Relaxed structures: HfCo4Al8

One point defect at a time was put into HfCo4Al8: Co-on-Al antisite (next to 6 Al and 4 Co); Co vacancy. The perfect cell has 26 atoms. Its lattice was held, and the atoms relaxed.

HfCo4Al8 (C2/m), relaxed in PBEsol (VASP):
{"group": "C2/m", "cell": {"a": 9.731, "b": 8.344, "c": 5.008, "beta": 120.97}, "sites": [["Al", "4g", 0, 0.3357, 0], ["Al", "4h", 0, 0.2194, 0.5], ["Al", "4i", 0.1643, 0.5, 0.6641], ["Al", "4i", 0.2194, 0, 0.7194], ["Co", "4e", 0.25, 0.25, 0], ["Co", "4f", 0.25, 0.25, 0.5], ["Hf", "2a", 0, 0, 0]]}

A neutral Co-on-Al antisite (next to 6 Al and 4 Co) in HfCo4Al8 (C2/m), 26-atom cell, relaxed in PBEsol (VASP):
26
Lattice="4.1718 -4.1718 2.5042 4.1718 4.1718 -2.5042 4.1718 4.1718 7.5125" pbc="T T T"
Co 2.092 2.092 -1.224
Al 4.264 2.513 0.002
Co 6.081 4.172 0
Al 2.777 0.027 0.161
Co 6.257 2.004 1.27
Al 6.949 4.144 2.343
Al 4.043 -1.343 2.533
Al 6.446 0 2.504
Al 4.043 1.343 2.476
Al 8.436 1.659 2.502
Hf 4.178 4.154 2.518
Co 6.257 -2.004 3.738
Co 6.264 2.08 3.728
Co 6.262 6.244 3.736
Al 5.536 0.005 5.028
Al 4.193 2.334 5.009
Al 8.334 2.791 4.977
Al 6.041 4.172 5.008
Al 8.334 5.553 5.04
Co 6.263 -2.024 6.267
Co 6.262 2.099 6.28
Co 10.435 6.196 6.254
Al 6.531 0 7.513
Al 8.365 1.838 7.512
Al 9.707 4.167 7.493
Hf 8.35 0.018 10.003

A neutral Co vacancy in HfCo4Al8 (C2/m), 26-atom cell, relaxed in PBEsol (VASP):
25
Lattice="4.1718 -4.1718 2.5042 4.1718 4.1718 -2.5042 4.1718 4.1718 7.5125" pbc="T T T"
Co 2.086 2.086 -1.252
Hf 0 0 0
Al 4.21 2.329 -0.023
Al 6.034 4.143 -0.015
Al 5.538 -0.039 0.058
Co 6.296 2.054 1.202
Co 2.128 2.065 1.27
Al 6.54 -0.015 2.528
Al 4.192 1.355 2.489
Al 8.362 1.825 2.522
Hf 4.172 4.172 2.504
Al 6.978 4.167 2.496
Al 4.226 -1.381 2.556
Co 2.086 2.086 3.756
Co 6.258 2.086 3.756
Al 5.537 0.005 5.016
Al 4.153 2.347 4.99
Al 8.323 2.817 5.023
Al 5.975 4.187 4.984
Al 8.289 5.552 4.957
Co 10.387 2.106 6.243
Co 6.22 2.118 6.31
Al 6.482 0.028 7.527
Al 8.305 1.843 7.535
Al 6.977 4.211 7.455
